Relaxed structures: Co3Ga2Al

One point defect at a time was put into Co3Ga2Al: Al vacancy; Co-on-Al antisite. The perfect cell has 24 atoms. Its lattice was held, and the atoms relaxed.

A neutral Al vacancy in Co3Ga2Al (P4/mmm), 24-atom cell, relaxed in PBEsol:
{"group": "I4/mmm", "cell": {"a": 5.674, "c": 16.968}, "sites": [["Al", "2a", 0, 0, 0], ["Al", "4c", 0, 0.5, 0], ["Co", "8f", 0.25, 0.25, 0.25], ["Co", "16m", 0.2472, 0.2472, 0.4178], ["Ga", "4e", 0, 0, 0.1635], ["Ga", "4e", 0, 0, 0.3368], ["Ga", "8g", 0, 0.5, 0.165]]}

A neutral Co-on-Al antisite in Co3Ga2Al (P4/mmm), 24-atom cell, spin-polarized, relaxed in PBEsol:
{"group": "I4/mmm", "cell": {"a": 5.674, "c": 16.968}, "sites": [["Al", "2a", 0, 0, 0], ["Al", "4c", 0, 0.5, 0], ["Co", "2b", 0, 0, 0.5], ["Co", "8f", 0.25, 0.25, 0.25], ["Co", "16m", 0.2494, 0.2494, 0.4173], ["Ga", "4e", 0, 0, 0.1658], ["Ga", "4e", 0, 0, 0.336], ["Ga", "8g", 0, 0.5, 0.166]]}
